Relaxed structures: CoPd

Films of CoPd with (100) faces were cut to different thicknesses. Each has the bulk's composition, and bare surfaces. Indices refer to the conventional cell of the ordered crystal (Pmmn). On the cubic axes of the simpler crystal in which Co and Pd aren't told apart, (100) is of the type {110}. The in-plane lattice was held at the bulk's, and all atoms relaxed.

The (100) surface of CoPd (Pmmn), 9.2 Å film, spin-polarized, relaxed in PBEsol (VASP):
14
Lattice="3.5468 0 0 0 5.4196 0 0 0 20.91" pbc="T T F"
Pd 1.773 0.789 6.477
Co 1.773 3.235 6.8
Pd 0 4.685 7.726
Co 0 2.121 7.869
Pd 1.773 0.759 9.137
Co 1.773 3.301 9.157
Co 0 2.148 10.455
Pd 0 4.647 10.455
Pd 1.773 0.759 11.773
Co 1.773 3.301 11.753
Co 0 2.121 13.041
Pd 0 4.685 13.184
Co 1.773 3.235 14.11
Pd 1.773 0.789 14.433
